Relaxed structures: MgCr2S4

The amount of Pd in MgCr2S4 was varied, by putting it in place of one Cr atom in cells of 28 and 14 atoms. In each cell the atoms and the lattice relaxed.

Pd substituting for Cr in MgCr2S4 (Fd-3m), 12.5% Pd, spin-polarized, relaxed in r2SCAN (VASP):
{"group": "P2/m", "cell": {"a": 7.221, "b": 7.195, "c": 10.151, "beta": 90.32}, "sites": [["Cr", "1a", 0, 0, 0], ["Cr", "1d", 0.5, 0, 0], ["Cr", "1h", 0.5, 0.5, 0.5], ["Cr", "4o", 0.2527, 0.2496, 0.2499], ["Mg", "2m", 0.2488, 0, 0.6259], ["Mg", "2n", 0.2495, 0.5, 0.8737], ["Pd", "1f", 0, 0.5, 0.5], ["S", "2m", 0.0273, 0, 0.2384], ["S", "2m", 0.4761, 0, 0.2364], ["S", "2n", 0.0295, 0.5, 0.2626], ["S", "2n", 0.4763, 0.5, 0.2619], ["S", "4o", 0.2496, 0.2247, 0.0116], ["S", "4o", 0.2579, 0.273, 0.4862]]}

Pd substituting for Cr in MgCr2S4 (Fd-3m), 12.5% Pd, spin-polarized, relaxed in PBEsol (VASP):
{"group": "P2/m", "cell": {"a": 7.155, "b": 7.117, "c": 10.057, "beta": 90.45}, "sites": [["Cr", "1a", 0, 0, 0], ["Cr", "1d", 0.5, 0, 0], ["Cr", "1h", 0.5, 0.5, 0.5], ["Cr", "4o", 0.2536, 0.2496, 0.2498], ["Mg", "2m", 0.2478, 0, 0.6258], ["Mg", "2n", 0.2482, 0.5, 0.8738], ["Pd", "1f", 0, 0.5, 0.5], ["S", "2m", 0.0304, 0, 0.2372], ["S", "2m", 0.4746, 0, 0.2352], ["S", "2n", 0.0338, 0.5, 0.2629], ["S", "2n", 0.4754, 0.5, 0.2632], ["S", "4o", 0.2496, 0.2223, 0.0129], ["S", "4o", 0.2583, 0.2756, 0.4844]]}

Pd substituting for Cr in MgCr2S4 (Fd-3m), 25% Pd, spin-polarized, relaxed in r2SCAN (VASP):
{"group": "R-3m", "cell": {"a": 7.179, "c": 17.762}, "sites": [["Cr", "9e", 0, 0.5, 0], ["Mg", "6c", 0, 0, 0.1255], ["Pd", "3b", 0, 0, 0.5], ["S", "6c", 0, 0, 0.2622], ["S", "18h", 0.0318, 0.5159, 0.2562]]}

Pd substituting for Cr in MgCr2S4 (Fd-3m), 25% Pd, spin-polarized, relaxed in PBEsol (VASP):
{"group": "R-3m", "cell": {"a": 7.094, "c": 17.654}, "sites": [["Cr", "9e", 0, 0.5, 0], ["Mg", "6c", 0, 0, 0.1255], ["Pd", "3b", 0, 0, 0.5], ["S", "6c", 0, 0, 0.2632], ["S", "18h", 0.0351, 0.5176, 0.257]]}
